Computed properties of NbV3O10 (P1)

This crystal was built from Nb2O5 (C2/m) by replacing 75% of the Nb by V in an ordered pattern.

VASP relaxed the cell in r2SCAN, with PBE PAW potentials (O, V_sv, Nb_sv), a 520 eV cutoff, Gaussian smearing of 0.02 eV. That geometry also served for G0W0@r2SCAN (VASP).

Computing times, on virtual CPUs of a shared Intel Xeon server
Method | k-points | One run
r2SCAN (VASP) | 5×5×4 | 4.4 min on 4 CPUs
mBEEF (VASP) | 5×5×4 | 29 min on 2 CPUs
HSE06 (VASP) | 3×3×2 | 8.6 min on 16 CPUs
LC-ωPBE (VASP) | 3×3×2 | 6.2 min on 16 CPUs
G0W0@r2SCAN (VASP) | 2×2×2 | 9 min on 16 CPUs
evGW0@PBEsol (VASP) | 2×2×2 | 11 min on 16 CPUs
One run is the wall time to compute the 14-atom cell from scratch, at fixed geometry with those k-points, plus any analysis of its bands, orbitals and charges, which differs between methods. Semilocal runs correct the energies, forces and stresses of HSE06 (VASP) for a coarse k-mesh, and a single run's time leaves them out.

The G0W0@r2SCAN gap is rough, as its basis and k-mesh aren't fully converged.

Triclinic, P1 (No. 1), with a = 5.461 Å, b = 5.462 Å, c = 6.244 Å, α = 101.6°, β = 100.6°, γ = 96.7°
O (0.008, 0.992, 0.000), (0.496, 0.512, 0.016), (0.827, 0.309, 0.287), (0.331, 0.833, 0.308), (0.168, 0.685, 0.698), (0.688, 0.163, 0.713), (0.667, 0.661, 0.630), (0.147, 0.152, 0.628), (0.335, 0.346, 0.360), (0.840, 0.839, 0.358)
V (0.024, 0.115, 0.289), (0.524, 0.633, 0.302), (0.970, 0.884, 0.704)
Nb (0.475, 0.375, 0.706)

Property | Method and value
Band gap (eV) | r2SCAN gives 1.80, G0W0@r2SCAN gives 3.02
Formation energy (eV/atom) | r2SCAN gives −2.579
Volume per atom (Å³) | r2SCAN gives 12.65
Harmonic-mean electron mass (m_e) | r2SCAN gives 1.847

In r2SCAN the gap is nearly direct in this ordered cell; the valence edge is mainly O p; the conduction edge is mainly V d. The self-consistent evGW0@PBEsol in the program VASP gives a band gap of 3.70 eV. LC-ωPBE typically makes a semiconductor's gap 4.5 eV too wide. The hybrid LC-ωPBE in the program VASP disagrees on the band gap, giving 8.35 eV.

At 0 K, the machine-learned potential PET-OMAD-S finds no imaginary vibration in a supercell of 56 atoms.